Relaxed structures: Na3TeH

One point defect at a time was put into Na3TeH: H vacancy; Te vacancy; Cu interstitial. The perfect cell has 40 atoms. Its lattice was held, and the atoms relaxed.

Na3TeH (Pm-3m), relaxed in LDA (GPAW):
{"group": "Pm-3m", "cell": {"a": 4.613}, "sites": [["H", "1b", 0.5, 0.5, 0.5], ["Na", "3c", 0, 0.5, 0.5], ["Te", "1a", 0, 0, 0]]}

A neutral H vacancy in Na3TeH (Pm-3m), 40-atom cell, spin-polarized, relaxed in r2SCAN (our DFT code):
{"group": "Pm-3m", "cell": {"a": 9.441}, "sites": [["H", "1b", 0.5, 0.5, 0.5], ["H", "3c", 0, 0.5, 0.5], ["H", "3d", 0, 0, 0.5], ["Na", "6e", 0, 0, 0.2545], ["Na", "6f", 0.2506, 0.5, 0.5], ["Na", "12h", 0, 0.2508, 0.5], ["Te", "8g", 0.2504, 0.2504, 0.2504]]}

A neutral H vacancy in Na3TeH (Pm-3m), 40-atom cell, spin-polarized, relaxed in PBEsol (our DFT code):
{"group": "Pm-3m", "cell": {"a": 9.409}, "sites": [["H", "1b", 0.5, 0.5, 0.5], ["H", "3c", 0, 0.5, 0.5], ["H", "3d", 0, 0, 0.5], ["Na", "6e", 0, 0, 0.2545], ["Na", "6f", 0.2507, 0.5, 0.5], ["Na", "12h", 0, 0.2508, 0.5], ["Te", "8g", 0.2503, 0.2503, 0.2503]]}

A neutral H vacancy in Na3TeH (Pm-3m), 40-atom cell, spin-polarized, relaxed in LDA (GPAW) (doubtful):
{"group": "Pm-3m", "cell": {"a": 9.226}, "sites": [["H", "1b", 0.5, 0.5, 0.5], ["H", "3c", 0, 0.5, 0.5], ["H", "3d", 0, 0, 0.5], ["Na", "6e", 0, 0, 0.2548], ["Na", "6f", 0.2511, 0.5, 0.5], ["Na", "12h", 0, 0.2509, 0.5], ["Te", "8g", 0.25, 0.25, 0.25]]}

A neutral H vacancy in Na3TeH (Pm-3m), 40-atom cell, spin-polarized, relaxed in r2SCAN+rVV10 (our DFT code):
{"group": "Pm-3m", "cell": {"a": 9.39}, "sites": [["H", "1b", 0.5, 0.5, 0.5], ["H", "3c", 0, 0.5, 0.5], ["H", "3d", 0, 0, 0.5], ["Na", "6e", 0, 0, 0.2543], ["Na", "6f", 0.2506, 0.5, 0.5], ["Na", "12h", 0, 0.2508, 0.5], ["Te", "8g", 0.2504, 0.2504, 0.2504]]}

A neutral Te vacancy in Na3TeH (Pm-3m), 40-atom cell, relaxed in r2SCAN (our DFT code):
{"group": "Pm-3m", "cell": {"a": 9.441}, "sites": [["H", "8g", 0.2499, 0.2499, 0.2499], ["Na", "12i", 0, 0.2499, 0.2499], ["Na", "12j", 0.2501, 0.2501, 0.5], ["Te", "1b", 0.5, 0.5, 0.5], ["Te", "3c", 0, 0.5, 0.5], ["Te", "3d", 0, 0, 0.5]]}

A neutral Te vacancy in Na3TeH (Pm-3m), 40-atom cell, relaxed in PBEsol (our DFT code):
{"group": "Pm-3m", "cell": {"a": 9.409}, "sites": [["H", "8g", 0.2499, 0.2499, 0.2499], ["Na", "12i", 0, 0.2498, 0.2498], ["Na", "12j", 0.2502, 0.2502, 0.5], ["Te", "1b", 0.5, 0.5, 0.5], ["Te", "3c", 0, 0.5, 0.5], ["Te", "3d", 0, 0, 0.5]]}

A neutral Te vacancy in Na3TeH (Pm-3m), 40-atom cell, relaxed in LDA (GPAW):
{"group": "Pm-3m", "cell": {"a": 9.226}, "sites": [["H", "8g", 0.2496, 0.2496, 0.2496], ["Na", "12i", 0, 0.2495, 0.2495], ["Na", "12j", 0.2501, 0.2501, 0.5], ["Te", "1b", 0.5, 0.5, 0.5], ["Te", "3c", 0, 0.5, 0.5], ["Te", "3d", 0, 0, 0.5]]}

A neutral Te vacancy in Na3TeH (Pm-3m), 40-atom cell, relaxed in r2SCAN+rVV10 (our DFT code):
{"group": "Pm-3m", "cell": {"a": 9.39}, "sites": [["H", "8g", 0.2498, 0.2498, 0.2498], ["Na", "12i", 0, 0.2497, 0.2497], ["Na", "12j", 0.2501, 0.2501, 0.5], ["Te", "1b", 0.5, 0.5, 0.5], ["Te", "3c", 0, 0.5, 0.5], ["Te", "3d", 0, 0, 0.5]]}

A neutral Cu interstitial in Na3TeH (Pm-3m), 40-atom cell, relaxed in r2SCAN (our DFT code):
{"group": "P4/mmm", "cell": {"a": 9.441, "c": 9.441}, "sites": [["Cu", "1a", 0, 0, 0], ["H", "4j", 0.2554, 0.2554, 0], ["H", "4k", 0.2542, 0.2542, 0.5], ["Na", "4l", 0, 0.2831, 0], ["Na", "4m", 0, 0.2538, 0.5], ["Na", "4n", 0.2612, 0.5, 0], ["Na", "4o", 0.2534, 0.5, 0.5], ["Na", "8r", 0.248, 0.248, 0.2504], ["Te", "2g", 0, 0, 0.2763], ["Te", "2h", 0.5, 0.5, 0.2507], ["Te", "4i", 0, 0.5, 0.2522]]}

A neutral Cu interstitial in Na3TeH (Pm-3m), 40-atom cell, relaxed in PBEsol (our DFT code):
{"group": "P4/mmm", "cell": {"a": 9.409, "c": 9.409}, "sites": [["Cu", "1a", 0, 0, 0], ["H", "4j", 0.2546, 0.2546, 0], ["H", "4k", 0.2514, 0.2514, 0.5], ["Na", "4l", 0, 0.2868, 0], ["Na", "4m", 0, 0.2561, 0.5], ["Na", "4n", 0.262, 0.5, 0], ["Na", "4o", 0.2533, 0.5, 0.5], ["Na", "8r", 0.2495, 0.2495, 0.2497], ["Te", "2g", 0, 0, 0.2634], ["Te", "2h", 0.5, 0.5, 0.2519], ["Te", "4i", 0, 0.5, 0.2538]]}

A neutral Cu interstitial in Na3TeH (Pm-3m), 40-atom cell, relaxed in LDA (GPAW):
{"group": "P4/mmm", "cell": {"a": 9.226, "c": 9.226}, "sites": [["Cu", "1a", 0, 0, 0], ["H", "4j", 0.254, 0.254, 0], ["H", "4k", 0.2514, 0.2514, 0.5], ["Na", "4l", 0, 0.2861, 0], ["Na", "4m", 0, 0.2564, 0.5], ["Na", "4n", 0.2614, 0.5, 0], ["Na", "4o", 0.2533, 0.5, 0.5], ["Na", "8r", 0.2495, 0.2495, 0.2499], ["Te", "2g", 0, 0, 0.2655], ["Te", "2h", 0.5, 0.5, 0.2518], ["Te", "4i", 0, 0.5, 0.2539]]}

A neutral Cu interstitial in Na3TeH (Pm-3m), 40-atom cell, relaxed in r2SCAN+rVV10 (our DFT code):
{"group": "P4/mmm", "cell": {"a": 9.39, "c": 9.39}, "sites": [["Cu", "1a", 0, 0, 0], ["H", "4j", 0.2548, 0.2548, 0], ["H", "4k", 0.254, 0.254, 0.5], ["Na", "4l", 0, 0.283, 0], ["Na", "4m", 0, 0.2545, 0.5], ["Na", "4n", 0.2608, 0.5, 0], ["Na", "4o", 0.2535, 0.5, 0.5], ["Na", "8r", 0.2477, 0.2477, 0.2504], ["Te", "2g", 0, 0, 0.2771], ["Te", "2h", 0.5, 0.5, 0.2507], ["Te", "4i", 0, 0.5, 0.2525]]}
